Ti4Ni5Ga (P4/mmm)

Ti4Ni5Ga was modelled from Ti4Fe5Ga (P4/mmm) by replacing Fe by Ni.

How was it computed?
VASP relaxed the cell in r2SCAN, with PBE PAW potentials (Ti_sv, Ni, Ga_d), a 450 eV cutoff, Gaussian smearing of 0.1 eV. That geometry also served for the hybrid HSE06 (VASP). A copy was also relaxed with PBEsol (VASP) and the machine-learned potential PET-OMat-S.

Computing times, on virtual CPUs of a shared Intel Xeon server
Method | k-points | One run
r2SCAN (VASP) | 11×11×2 | not given
r2SCAN (GPAW) | 11×11×2 | 4.6 min on 8 CPUs
PBEsol (VASP) | 11×11×2 | not given
TPSS (VASP) | 11×11×2 | not given
MS1 (VASP) | 11×11×2 | not given
HSE06 (VASP) | 10×10×2 | not given
HSE12 (VASP) | 10×10×2 | not given
PET-OMat-S | n/a | under 1 s on 1 CPU
One run is the wall time to compute the 10-atom cell from scratch, at fixed geometry with those k-points, plus any analysis of its bands, orbitals and charges, which differs between methods. HSE06 (VASP) takes its exact exchange from every second k-point along each axis. HSE12 (VASP) takes its exact exchange from every second k-point along each axis.

A machine-learned potential finds that this structure, once disturbed, distorts and gains at least 13 meV per atom. The properties listed below are for a state with no moment on Ni. HSE06 tends to make a metal's bands too wide and its moments too large, so a GGA is often nearer to measurement. The density of states is a broadened average over interpolated bands, and can be 20% or more from the value at the Fermi level itself.

Where are the atoms?
The crystal is tetragonal (P4/mmm). Its primitive cell in extended XYZ format, in Å:
10
Lattice="2.9912 0 0 0 2.9912 0 0 0 14.6466" pbc="T T T"
Ti 0 0 1.488
Ti 0 0 13.159
Ti 0 0 4.471
Ti 0 0 10.175
Ni 1.496 1.496 0
Ni 1.496 1.496 3.033
Ni 1.496 1.496 11.613
Ni 1.496 1.496 5.917
Ni 1.496 1.496 8.729
Ga 0 0 7.323

What is known of its stability?
At 0 K, PET-OMat-S finds it unstable, with imaginary vibration in a supercell of 40 atoms (down to 69i cm⁻¹).

What does the calculation predict?
Method | Formation energy (eV/atom) | Volume per atom (Å³) | Bulk modulus (GPa) | Density of states at E_F (states/eV per atom)
r2SCAN | −0.376 | 13.10 | n/a | 1.08
HSE06 | n/a | n/a | n/a | 0.54
PBEsol | −0.399 | 12.88 | n/a | 1.21
PET-OMat-S | −0.380 | 13.36 | 153 | n/a

It has no band gap in r2SCAN, and the states at the Fermi level are mainly Ti d and Ni d. It has none in HSE06 or HSE12 either.